Crystal record: RbLiSnBrCl5 (P1)

RbLiSnBrCl5 was built from RbLiSnCl6 (P312) by replacing 16.7% of the Cl by Br in an ordered pattern.

Method
We optimised the atoms and lattice with plane-wave HSE06 in VASP. For comparison we relaxed it with r2SCAN (VASP) and the machine-learned potential SevenNet-l3i5+D3(BJ).

Computing times, on virtual CPUs of a shared AMD EPYC server
Method | k-points | One run
HSE06 (VASP) | 3×3×2 | 5.1 min on 8 CPUs
r2SCAN (VASP) | 5×5×4 | 4.8 min on 4 CPUs
SCAN (VASP) | 5×5×4 | 18 min on 2 CPUs
r2SCAN50 (VASP) | 3×3×2 | 2.8 min on 16 CPUs
SevenNet-l3i5+D3(BJ) | n/a | under 1 s on 1 CPU
One run is the wall time to compute the 9-atom cell from scratch, at fixed geometry with those k-points, plus any analysis of its bands, orbitals and charges, which differs between methods. Semilocal runs correct the energies, forces and stresses of HSE06 (VASP) for a coarse k-mesh, and a single run's time leaves them out.

The formation energy's elemental references include the Br2 molecule. The HSE06 k-mesh is coarse, which can put its gap about 0.05 eV off.

Structure
The crystal is triclinic (P1). Its primitive cell in extended XYZ format, in Å:
9
Lattice="6.5509 -0.0288 -0.237 -3.3006 5.8461 0.1407 -0.2634 0.0287 7.4111" pbc="T T T"
Li -0.09 3.859 3.68
Br 2.296 0.117 5.193
Cl -1.319 2.15 5.124
Cl 2.114 3.694 4.956
Cl 4.267 3.553 2.091
Cl 3.933 0.099 2.171
Cl 1.127 2.126 2.23
Rb 3.006 5.803 -0.008
Sn 3.164 1.954 3.585

Properties
Property | HSE06 | r2SCAN | SevenNet-l3i5+D3(BJ)
Band gap (eV) | 4.02 | 3.17 | n/a
Formation energy (eV/atom) | −1.454 | −1.591 | −1.511
Volume per atom (Å³) | 31.42 | 30.63 | 29.73
Bulk modulus (GPa) | n/a | n/a | 14
Harmonic-mean electron mass (m_e) | n/a | 1.047 | n/a

In HSE06 the gap is direct; the valence edge is mainly Br p and Cl p; the conduction edge is mainly Sn s and Cl p. r2SCAN50 typically makes a semiconductor's gap 2.2 eV too wide. The hybrid r2SCAN50 in the program VASP disagrees on the band gap, giving 6.89 eV. TASK in the program GPAW has no result, as it didn't converge within the allowed steps.

Stability
At 0 K, SevenNet-l3i5+D3(BJ) finds no imaginary vibration in a supercell of 72 atoms.